Relaxed structures: SiO2

Biaxial strain was applied to SiO2 in the (0001) plane. Positive strain is tensile. The atoms and the rest of the lattice relaxed, so that the only stress is the imposed one.

SiO2 (P3121), +0.75% biaxial strain in the (0001) plane, relaxed in PBEsol (VASP):
{"group": "P3_121", "cell": {"a": 4.996, "c": 5.448}, "sites": [["O", "6c", 0.1529, 0.7387, 0.4566], ["Si", "3a", 0, 0.4733, "2/3"]]}

SiO2 (P3121), +2.25% biaxial strain in the (0001) plane, relaxed in PBEsol (VASP) (doubtful):
{"group": "P3_121", "cell": {"a": 5.07, "c": 5.436}, "sites": [["O", "6c", 0.1659, 0.7496, 0.465], ["Si", "3a", 0, 0.4791, "2/3"]]}

SiO2 (P3121), +2.25% biaxial strain in the (0001) plane, other dimensions held, relaxed in PBEsol (VASP):
{"group": "P3_121", "cell": {"a": 5.07, "c": 5.453}, "sites": [["O", "6c", 0.1674, 0.751, 0.4663], ["Si", "3a", 0, 0.4799, "2/3"]]}
